Relaxed structures: MgCd5S6

In MgCd5S6, one Cd atom in 20 (site 3 of 3) was replaced by Cu or Zn. All runs used one cell of 48 atoms, in which the atoms and the lattice relaxed.

MgCd5S6 (R3), relaxed in HSE06:
{"group": "R3", "cell": {"a": 7.177, "c": 20.182}, "sites": [["Cd", "3a", 0, 0, 0.6685], ["Cd", "3a", 0, 0, 0.9992], ["Cd", "9b", 0.001, 0.6645, 0.833], ["Mg", "3a", 0, 0, 0.3334], ["S", "3a", 0, 0, 0.2111], ["S", "3a", 0, 0, 0.5421], ["S", "3a", 0, 0, 0.8729], ["S", "9b", 0.01, 0.6683, 0.0399]]}

MgCd5S6 (R3), relaxed in HISS:
{"group": "R3", "cell": {"a": 7.14, "c": 20.08}, "sites": [["Cd", "3a", 0, 0, 0.6685], ["Cd", "3a", 0, 0, 0.9991], ["Cd", "9b", 0.0009, 0.6644, 0.833], ["Mg", "3a", 0, 0, 0.3334], ["S", "3a", 0, 0, 0.2109], ["S", "3a", 0, 0, 0.5422], ["S", "3a", 0, 0, 0.8728], ["S", "9b", 0.0094, 0.6684, 0.04]]}

Cu substituting for Cd (site 3 of 3) in MgCd5S6 (R3), 1 in 20, spin-polarized, relaxed in HSE06:
{"group": "R3", "cell": {"a": 14.323, "c": 20.027}, "sites": [["Cd", "3a", 0, 0, 0.0006], ["Cd", "9b", 0.0005, 0.499, 0.3312], ["Cd", "9b", 0.0012, 0.1664, 0.8336], ["Cd", "9b", 0.0016, 0.6673, 0.8334], ["Cd", "9b", 0.0024, 0.5008, 0.9987], ["Cd", "9b", 0.1659, 0.0002, 0.1712], ["Cd", "9b", 0.1664, 0.0011, 0.4965], ["Cu", "3a", 0, 0, 0.333], ["Mg", "3a", 0, 0, 0.6657], ["Mg", "9b", 0.1676, 0.8318, 0.0009], ["S", "3a", 0, 0, 0.1274], ["S", "3a", 0, 0, 0.4469], ["S", "3a", 0, 0, 0.7884], ["S", "9b", 0.0003, 0.6623, 0.6271], ["S", "9b", 0.0024, 0.5009, 0.7906], ["S", "9b", 0.0066, 0.1726, 0.9605], ["S", "9b", 0.1619, 0.0049, 0.299], ["S", "9b", 0.1627, 0.0018, 0.6241], ["S", "9b", 0.166, 0.3347, 0.7919], ["S", "9b", 0.1667, 0.8324, 0.4594]]}

Cu substituting for Cd (site 3 of 3) in MgCd5S6 (R3), 1 in 20, spin-polarized, relaxed in PBEsol:
{"group": "R3", "cell": {"a": 14.143, "c": 19.932}, "sites": [["Cd", "3a", 0, 0, 0.9993], ["Cd", "9b", 0.0001, 0.4992, 0.3317], ["Cd", "9b", 0.0002, 0.1654, 0.1711], ["Cd", "9b", 0.0006, 0.668, 0.1667], ["Cd", "9b", 0.0009, 0.167, 0.8336], ["Cd", "9b", 0.0055, 0.5019, 0.9991], ["Cd", "9b", 0.1639, 0.0013, 0.4986], ["Cu", "3a", 0, 0, 0.3334], ["Mg", "3a", 0, 0, 0.6666], ["Mg", "9b", 0.169, 0.3383, 0.0006], ["S", "3a", 0, 0, 0.1254], ["S", "3a", 0, 0, 0.4482], ["S", "3a", 0, 0, 0.7895], ["S", "9b", 0.0006, 0.5003, 0.1258], ["S", "9b", 0.0014, 0.4994, 0.7906], ["S", "9b", 0.0038, 0.6703, 0.9597], ["S", "9b", 0.0064, 0.1729, 0.9598], ["S", "9b", 0.1565, 0.0038, 0.2972], ["S", "9b", 0.165, 0.0027, 0.6253], ["S", "9b", 0.1668, 0.3352, 0.7916]]}

Cu substituting for Cd (site 3 of 3) in MgCd5S6 (R3), 1 in 20, spin-polarized, relaxed in r2SCAN:
{"group": "R3", "cell": {"a": 14.298, "c": 19.998}, "sites": [["Cd", "3a", 0, 0, 0.0002], ["Cd", "9b", 0.0004, 0.499, 0.331], ["Cd", "9b", 0.0013, 0.1665, 0.8336], ["Cd", "9b", 0.0015, 0.6672, 0.8334], ["Cd", "9b", 0.0035, 0.5009, 0.9983], ["Cd", "9b", 0.1655, 0, 0.1716], ["Cd", "9b", 0.1656, 0.001, 0.4966], ["Cu", "3a", 0, 0, 0.3325], ["Mg", "3a", 0, 0, 0.6658], ["Mg", "9b", 0.168, 0.8315, 0.001], ["S", "3a", 0, 0, 0.1271], ["S", "3a", 0, 0, 0.4464], ["S", "3a", 0, 0, 0.7885], ["S", "9b", 0.0002, 0.6622, 0.6272], ["S", "9b", 0.0023, 0.5007, 0.7907], ["S", "9b", 0.007, 0.173, 0.9605], ["S", "9b", 0.1603, 0.0053, 0.2993], ["S", "9b", 0.1628, 0.002, 0.6243], ["S", "9b", 0.1661, 0.3351, 0.7918], ["S", "9b", 0.1667, 0.8326, 0.4592]]}

Cu substituting for Cd (site 3 of 3) in MgCd5S6 (R3), 1 in 20, spin-polarized, relaxed in r2SCAN+D3(BJ):
{"group": "R3", "cell": {"a": 14.222, "c": 19.897}, "sites": [["Cd", "3a", 0, 0, 0.0003], ["Cd", "9b", 0.0004, 0.499, 0.3308], ["Cd", "9b", 0.0014, 0.1665, 0.8337], ["Cd", "9b", 0.0016, 0.6672, 0.8334], ["Cd", "9b", 0.0035, 0.5008, 0.9983], ["Cd", "9b", 0.1654, 0.001, 0.4965], ["Cd", "9b", 0.1656, 0.0001, 0.1719], ["Cu", "3a", 0, 0, 0.3322], ["Mg", "3a", 0, 0, 0.6658], ["Mg", "9b", 0.1679, 0.8315, 0.0011], ["S", "3a", 0, 0, 0.1272], ["S", "3a", 0, 0, 0.4463], ["S", "3a", 0, 0, 0.7883], ["S", "9b", 0.0001, 0.6621, 0.6272], ["S", "9b", 0.0025, 0.5007, 0.7907], ["S", "9b", 0.0072, 0.1732, 0.9605], ["S", "9b", 0.1603, 0.0055, 0.2995], ["S", "9b", 0.1627, 0.0021, 0.6242], ["S", "9b", 0.1661, 0.3352, 0.7916], ["S", "9b", 0.1667, 0.8325, 0.4593]]}

Cu substituting for Cd (site 3 of 3) in MgCd5S6 (R3), 1 in 20, spin-polarized, relaxed in HISS:
{"group": "R3", "cell": {"a": 14.249, "c": 19.935}, "sites": [["Cd", "3a", 0, 0, 0.0007], ["Cd", "9b", 0.0005, 0.499, 0.3313], ["Cd", "9b", 0.0011, 0.1663, 0.8337], ["Cd", "9b", 0.0016, 0.6673, 0.8334], ["Cd", "9b", 0.0023, 0.5008, 0.9987], ["Cd", "9b", 0.1659, 0.0002, 0.1711], ["Cd", "9b", 0.1663, 0.001, 0.4965], ["Cu", "3a", 0, 0, 0.3334], ["Mg", "3a", 0, 0, 0.6657], ["Mg", "9b", 0.1675, 0.8317, 0.0009], ["S", "3a", 0, 0, 0.1273], ["S", "3a", 0, 0, 0.4471], ["S", "3a", 0, 0, 0.7886], ["S", "9b", 0.0004, 0.6627, 0.627], ["S", "9b", 0.0023, 0.5009, 0.7907], ["S", "9b", 0.0062, 0.1722, 0.9604], ["S", "9b", 0.1619, 0.0046, 0.2987], ["S", "9b", 0.163, 0.0018, 0.6241], ["S", "9b", 0.166, 0.3347, 0.7919], ["S", "9b", 0.1667, 0.8324, 0.4593]]}

Zn substituting for Cd (site 3 of 3) in MgCd5S6 (R3), 1 in 20, relaxed in HSE06:
{"group": "R3", "cell": {"a": 14.303, "c": 20.125}, "sites": [["Cd", "3a", 0, 0, 0.9995], ["Cd", "9b", 0.0002, 0.6681, 0.1668], ["Cd", "9b", 0.0002, 0.4992, 0.3315], ["Cd", "9b", 0.0003, 0.1661, 0.1692], ["Cd", "9b", 0.001, 0.1666, 0.8336], ["Cd", "9b", 0.0035, 0.5017, 0], ["Cd", "9b", 0.1655, 0.0016, 0.4989], ["Mg", "3a", 0, 0, 0.6665], ["Mg", "9b", 0.1679, 0.8313, 0.0006], ["S", "3a", 0, 0, 0.1257], ["S", "3a", 0, 0, 0.4511], ["S", "3a", 0, 0, 0.7888], ["S", "9b", 0.0003, 0.5002, 0.1266], ["S", "9b", 0.0011, 0.5, 0.7897], ["S", "9b", 0.0045, 0.6711, 0.9601], ["S", "9b", 0.0069, 0.1732, 0.96], ["S", "9b", 0.1611, 0.0047, 0.2962], ["S", "9b", 0.1639, 0.0026, 0.6258], ["S", "9b", 0.1665, 0.3345, 0.7915], ["Zn", "3a", 0, 0, 0.3329]]}

Zn substituting for Cd (site 3 of 3) in MgCd5S6 (R3), 1 in 20, relaxed in PBEsol:
{"group": "R3", "cell": {"a": 14.165, "c": 19.958}, "sites": [["Cd", "3a", 0, 0, 0.9993], ["Cd", "9b", 0.0002, 0.6679, 0.1668], ["Cd", "9b", 0.0002, 0.1658, 0.1696], ["Cd", "9b", 0.0003, 0.4992, 0.3318], ["Cd", "9b", 0.0007, 0.1666, 0.8336], ["Cd", "9b", 0.0038, 0.5018, 0.9997], ["Cd", "9b", 0.1654, 0.0014, 0.4989], ["Mg", "3a", 0, 0, 0.6665], ["Mg", "9b", 0.1682, 0.8314, 0.0007], ["S", "3a", 0, 0, 0.1254], ["S", "3a", 0, 0, 0.4508], ["S", "3a", 0, 0, 0.7894], ["S", "9b", 0.0001, 0.6631, 0.6265], ["S", "9b", 0.0003, 0.5002, 0.1261], ["S", "9b", 0.0013, 0.5, 0.7903], ["S", "9b", 0.006, 0.1725, 0.9598], ["S", "9b", 0.1596, 0.0039, 0.2962], ["S", "9b", 0.1648, 0.0026, 0.6255], ["S", "9b", 0.1665, 0.3345, 0.7916], ["Zn", "3a", 0, 0, 0.3331]]}

Zn substituting for Cd (site 3 of 3) in MgCd5S6 (R3), 1 in 20, relaxed in r2SCAN:
{"group": "R3", "cell": {"a": 14.28, "c": 20.107}, "sites": [["Cd", "3a", 0, 0, 0.9993], ["Cd", "9b", 0.0001, 0.6682, 0.1668], ["Cd", "9b", 0.0003, 0.4992, 0.3312], ["Cd", "9b", 0.0003, 0.166, 0.1695], ["Cd", "9b", 0.0011, 0.1667, 0.8336], ["Cd", "9b", 0.004, 0.5018, 0.9999], ["Cd", "9b", 0.1653, 0.0017, 0.4989], ["Mg", "3a", 0, 0, 0.6666], ["Mg", "9b", 0.168, 0.8312, 0.0008], ["S", "3a", 0, 0, 0.1255], ["S", "3a", 0, 0, 0.4505], ["S", "3a", 0, 0, 0.7888], ["S", "9b", 0.0004, 0.5003, 0.1266], ["S", "9b", 0.0012, 0.5, 0.7898], ["S", "9b", 0.0047, 0.6712, 0.9601], ["S", "9b", 0.0072, 0.1736, 0.96], ["S", "9b", 0.1604, 0.005, 0.2965], ["S", "9b", 0.164, 0.0029, 0.6258], ["S", "9b", 0.1665, 0.3347, 0.7913], ["Zn", "3a", 0, 0, 0.333]]}

Zn substituting for Cd (site 3 of 3) in MgCd5S6 (R3), 1 in 20, relaxed in r2SCAN+D3(BJ):
{"group": "R3", "cell": {"a": 14.204, "c": 20.009}, "sites": [["Cd", "3a", 0, 0, 0.9993], ["Cd", "9b", 0.0001, 0.6683, 0.1669], ["Cd", "9b", 0.0002, 0.166, 0.1697], ["Cd", "9b", 0.0003, 0.4992, 0.331], ["Cd", "9b", 0.0012, 0.1667, 0.8336], ["Cd", "9b", 0.0041, 0.5018, 0], ["Cd", "9b", 0.1653, 0.0018, 0.499], ["Mg", "3a", 0, 0, 0.6666], ["Mg", "9b", 0.1681, 0.8312, 0.0009], ["S", "3a", 0, 0, 0.1255], ["S", "3a", 0, 0, 0.4503], ["S", "3a", 0, 0, 0.7887], ["S", "9b", 0.0004, 0.5003, 0.1266], ["S", "9b", 0.0013, 0.4999, 0.7897], ["S", "9b", 0.0048, 0.6713, 0.9601], ["S", "9b", 0.0074, 0.1738, 0.96], ["S", "9b", 0.1604, 0.0051, 0.2966], ["S", "9b", 0.1639, 0.0031, 0.6258], ["S", "9b", 0.1665, 0.3347, 0.7911], ["Zn", "3a", 0, 0, 0.3329]]}

Zn substituting for Cd (site 3 of 3) in MgCd5S6 (R3), 1 in 20, relaxed in HISS:
{"group": "R3", "cell": {"a": 14.229, "c": 20.024}, "sites": [["Cd", "3a", 0, 0, 0.9995], ["Cd", "9b", 0.0001, 0.668, 0.1668], ["Cd", "9b", 0.0002, 0.4992, 0.3316], ["Cd", "9b", 0.0003, 0.166, 0.1692], ["Cd", "9b", 0.0009, 0.1666, 0.8335], ["Cd", "9b", 0.0036, 0.5017, 0.9999], ["Cd", "9b", 0.1655, 0.0015, 0.4988], ["Mg", "3a", 0, 0, 0.6665], ["Mg", "9b", 0.168, 0.8313, 0.0006], ["S", "3a", 0, 0, 0.1256], ["S", "3a", 0, 0, 0.4511], ["S", "3a", 0, 0, 0.7891], ["S", "9b", 0.0003, 0.5002, 0.1264], ["S", "9b", 0.0011, 0.5, 0.79], ["S", "9b", 0.0042, 0.6709, 0.96], ["S", "9b", 0.0065, 0.173, 0.9599], ["S", "9b", 0.1607, 0.0044, 0.2962], ["S", "9b", 0.1642, 0.0026, 0.6257], ["S", "9b", 0.1665, 0.3345, 0.7916], ["Zn", "3a", 0, 0, 0.333]]}
